Relaxed structures: TaNb5Mo6

Biaxial strain was applied to TaNb5Mo6 in the (100) plane. Positive strain is tensile. Indices refer to the conventional cell of the ordered crystal (Immm). On the cubic axes of the simpler crystal in which Nb and Ta aren't told apart, (100) is of the type {110}. The atoms and the rest of the lattice relaxed, so that the only stress is the imposed one.

TaNb5Mo6 (Immm), relaxed in PBEsol (VASP):
{"group": "Immm", "cell": {"a": 4.514, "b": 6.394, "c": 13.546}, "sites": [["Mo", "4h", 0, 0.2495, 0.5], ["Mo", "8l", 0, 0.2503, 0.1668], ["Nb", "2d", 0, 0.5, 0], ["Nb", "4i", 0, 0, 0.3332], ["Nb", "4j", 0, 0.5, 0.3339], ["Ta", "2a", 0, 0, 0]]}

TaNb5Mo6 (Immm), -3% biaxial strain in the (100) plane, relaxed in r2SCAN (VASP):
{"group": "Immm", "cell": {"a": 4.711, "b": 6.25, "c": 13.239}, "sites": [["Mo", "4h", 0, 0.2496, 0.5], ["Mo", "8l", 0, 0.2504, 0.167], ["Nb", "2d", 0, 0.5, 0], ["Nb", "4i", 0, 0, 0.3332], ["Nb", "4j", 0, 0.5, 0.334], ["Ta", "2a", 0, 0, 0]]}

TaNb5Mo6 (Immm), -3% biaxial strain in the (100) plane, relaxed in PBEsol (VASP):
{"group": "Immm", "cell": {"a": 4.666, "b": 6.203, "c": 13.14}, "sites": [["Mo", "4h", 0, 0.2496, 0.5], ["Mo", "8l", 0, 0.2504, 0.167], ["Nb", "2d", 0, 0.5, 0], ["Nb", "4i", 0, 0, 0.3332], ["Nb", "4j", 0, 0.5, 0.3339], ["Ta", "2a", 0, 0, 0]]}

TaNb5Mo6 (Immm), -1.5% biaxial strain in the (100) plane, relaxed in r2SCAN (VASP):
{"group": "Immm", "cell": {"a": 4.632, "b": 6.346, "c": 13.444}, "sites": [["Mo", "4h", 0, 0.2496, 0.5], ["Mo", "8l", 0, 0.2503, 0.1669], ["Nb", "2d", 0, 0.5, 0], ["Nb", "4i", 0, 0, 0.3332], ["Nb", "4j", 0, 0.5, 0.334], ["Ta", "2a", 0, 0, 0]]}

TaNb5Mo6 (Immm), -1.5% biaxial strain in the (100) plane, relaxed in PBEsol (VASP):
{"group": "Immm", "cell": {"a": 4.59, "b": 6.299, "c": 13.344}, "sites": [["Mo", "4h", 0, 0.2495, 0.5], ["Mo", "8l", 0, 0.2503, 0.1669], ["Nb", "2d", 0, 0.5, 0], ["Nb", "4i", 0, 0, 0.3332], ["Nb", "4j", 0, 0.5, 0.3339], ["Ta", "2a", 0, 0, 0]]}

TaNb5Mo6 (Immm), +1.5% biaxial strain in the (100) plane, relaxed in r2SCAN (VASP):
{"group": "Immm", "cell": {"a": 4.479, "b": 6.54, "c": 13.854}, "sites": [["Mo", "4h", 0, 0.2495, 0.5], ["Mo", "8l", 0, 0.2502, 0.1668], ["Nb", "2d", 0, 0.5, 0], ["Nb", "4i", 0, 0, 0.3332], ["Nb", "4j", 0, 0.5, 0.334], ["Ta", "2a", 0, 0, 0]]}

TaNb5Mo6 (Immm), +1.5% biaxial strain in the (100) plane, relaxed in PBEsol (VASP):
{"group": "Immm", "cell": {"a": 4.446, "b": 6.49, "c": 13.75}, "sites": [["Mo", "4h", 0, 0.2494, 0.5], ["Mo", "8l", 0, 0.2502, 0.1668], ["Nb", "2d", 0, 0.5, 0], ["Nb", "4i", 0, 0, 0.3332], ["Nb", "4j", 0, 0.5, 0.3339], ["Ta", "2a", 0, 0, 0]]}

TaNb5Mo6 (Immm), +3% biaxial strain in the (100) plane, relaxed in r2SCAN (VASP):
{"group": "Immm", "cell": {"a": 4.413, "b": 6.636, "c": 14.058}, "sites": [["Mo", "4h", 0, 0.2494, 0.5], ["Mo", "8l", 0, 0.2501, 0.1667], ["Nb", "2d", 0, 0.5, 0], ["Nb", "4i", 0, 0, 0.3332], ["Nb", "4j", 0, 0.5, 0.3341], ["Ta", "2a", 0, 0, 0]]}

TaNb5Mo6 (Immm), +3% biaxial strain in the (100) plane, relaxed in PBEsol (VASP):
{"group": "Immm", "cell": {"a": 4.381, "b": 6.586, "c": 13.953}, "sites": [["Mo", "4h", 0, 0.2494, 0.5], ["Mo", "8l", 0, 0.2501, 0.1667], ["Nb", "2d", 0, 0.5, 0], ["Nb", "4i", 0, 0, 0.3332], ["Nb", "4j", 0, 0.5, 0.3339], ["Ta", "2a", 0, 0, 0]]}

TaNb5Mo6 (Immm), +3% biaxial strain in the (100) plane, other dimensions held, relaxed in r2SCAN (VASP):
{"group": "Immm", "cell": {"a": 4.553, "b": 6.636, "c": 14.058}, "sites": [["Mo", "4h", 0, 0.2497, 0.5], ["Mo", "8l", 0, 0.2501, 0.1667], ["Nb", "2d", 0, 0.5, 0], ["Nb", "4i", 0, 0, 0.3332], ["Nb", "4j", 0, 0.5, 0.3341], ["Ta", "2a", 0, 0, 0]]}

TaNb5Mo6 (Immm), +3% biaxial strain in the (100) plane, other dimensions held, relaxed in PBEsol (VASP):
{"group": "Immm", "cell": {"a": 4.513, "b": 6.586, "c": 13.953}, "sites": [["Mo", "4h", 0, 0.2496, 0.5], ["Mo", "8l", 0, 0.2501, 0.1667], ["Nb", "2d", 0, 0.5, 0], ["Nb", "4i", 0, 0, 0.3332], ["Nb", "4j", 0, 0.5, 0.334], ["Ta", "2a", 0, 0, 0]]}
